Hf4FePt (P4/mcc)

The starting structure is a calculated one from the Alexandria database (agm005877974).

Method
The geometry is from r2SCAN (our DFT code, 500 eV cutoff) under symmetry constraints. Single-point runs followed with the hybrid HSE06 (our DFT code). Values from PBEsol (our DFT code) and the machine-learned potential PET-OMat-S follow a separate relaxation.

Computing times, on virtual CPUs of a shared AMD EPYC server
Method | k-points | One run
r2SCAN (our DFT code) | 5×5×6 | 84 s on 1 CPU
r2SCAN (VASP) | 5×5×6 | not given
PBEsol (our DFT code) | 5×5×6 | 62 s on 1 CPU
r2SCAN+rVV10 (our DFT code) | 5×5×6 | 57 s on 1 CPU
HSE06 (our DFT code) | 5×5×6 | 73 s on 12 CPUs
PET-OMat-S | n/a | under 1 s on 1 CPU
One run is the wall time to compute the 12-atom cell from scratch, at fixed geometry with those k-points, plus any analysis of its bands, orbitals and charges, which differs between methods.

The properties listed below are for a state with no moment on Fe. HSE06 tends to make a metal's bands too wide and its moments too large, so a GGA is often nearer to measurement. The density of states is a broadened average over interpolated bands, and can be 20% or more from the value at the Fermi level itself.

Structure
The crystal is tetragonal (P4/mcc). Its primitive cell in POSCAR format:
Hf4FePt
1.0
6.3734 0 0
0 6.3734 0
0 0 5.606
Fe Hf Pt
2 8 2
Direct
0 0 0.25
0 0 0.75
0.1608 0.3124 0
0.8392 0.6876 0
0.6876 0.1608 0
0.3124 0.8392 0
0.1608 0.6876 0.5
0.8392 0.3124 0.5
0.6876 0.8392 0.5
0.3124 0.1608 0.5
0.5 0.5 0.25
0.5 0.5 0.75

Properties
Property | r2SCAN | HSE06 | PBEsol | PET-OMat-S
Formation energy (eV/atom) | −0.413 | n/a | −0.490 | −0.493
Volume per atom (Å³) | 18.98 | n/a | 18.51 | 19.09
Bulk modulus (GPa) | n/a | n/a | 147 | 137
Density of states within 0.4 eV of E_F (states/eV per atom) | 0.93 | 0.69 | 1.07 | n/a
Shear modulus (GPa) | n/a | n/a | 41 | 32
Debye temperature from elasticity (K) | n/a | n/a | 213 | 190
Highest phonon at Γ (cm⁻¹) | n/a | n/a | 286 | 278

It has no band gap in r2SCAN. It has none in HSE06 either.

Stability
At 0 K, PBEsol finds no imaginary vibration at the zone centre.